Relaxed structures: In4GaScN6

In In4GaScN6, every N atom was replaced by P, As or Sb. Each began in the structure of In4GaScN6, and the atoms and the lattice relaxed within its symmetry.

In4GaScN6 (Pmm2), relaxed in r2SCAN (VASP):
{"group": "Pmm2", "cell": {"a": 3.462, "b": 10.418, "c": 4.888}, "sites": [["Ga", "1a", 0, 0, 0.9938], ["In", "2g", 0, 0.3297, 0.0006], ["In", "2h", 0.5, 0.1592, 0.4974], ["N", "1b", 0, 0.5, 0.7448], ["N", "1c", 0.5, 0, 0.2091], ["N", "2g", 0, 0.1534, 0.7625], ["N", "2h", 0.5, 0.3344, 0.2631], ["Sc", "1d", 0.5, 0.5, 0.5049]]}

In4GaScP6 (Pmm2), relaxed in PBEsol (VASP):
{"group": "Pmm2", "cell": {"a": 4.097, "b": 12.374, "c": 5.798}, "sites": [["Ga", "1a", 0, 0, 0.9939], ["In", "2g", 0, 0.3273, 0.0013], ["In", "2h", 0.5, 0.1584, 0.4961], ["P", "1b", 0, 0.5, 0.7589], ["P", "1c", 0.5, 0, 0.2163], ["P", "2g", 0, 0.1556, 0.7559], ["P", "2h", 0.5, 0.3305, 0.2592], ["Sc", "1d", 0.5, 0.5, 0.5059]]}

In4GaScAs6 (Pmm2), relaxed in PBEsol (VASP):
{"group": "Pmm2", "cell": {"a": 4.249, "b": 12.809, "c": 6.001}, "sites": [["As", "1b", 0, 0.5, 0.7573], ["As", "1c", 0.5, 0, 0.2173], ["As", "2g", 0, 0.1566, 0.7546], ["As", "2h", 0.5, 0.3321, 0.26], ["Ga", "1a", 0, 0, 0.9933], ["In", "2g", 0, 0.3277, 0.002], ["In", "2h", 0.5, 0.1593, 0.4951], ["Sc", "1d", 0.5, 0.5, 0.5088]]}

In4GaScSb6 (Pmm2), relaxed in PBEsol (VASP):
{"group": "Pmm2", "cell": {"a": 4.558, "b": 13.757, "c": 6.444}, "sites": [["Ga", "1a", 0, 0, 0.9941], ["In", "2g", 0, 0.3268, 0.0016], ["In", "2h", 0.5, 0.1594, 0.4948], ["Sb", "1b", 0, 0.5, 0.7617], ["Sb", "1c", 0.5, 0, 0.2202], ["Sb", "2g", 0, 0.1571, 0.7525], ["Sb", "2h", 0.5, 0.3312, 0.2585], ["Sc", "1d", 0.5, 0.5, 0.509]]}
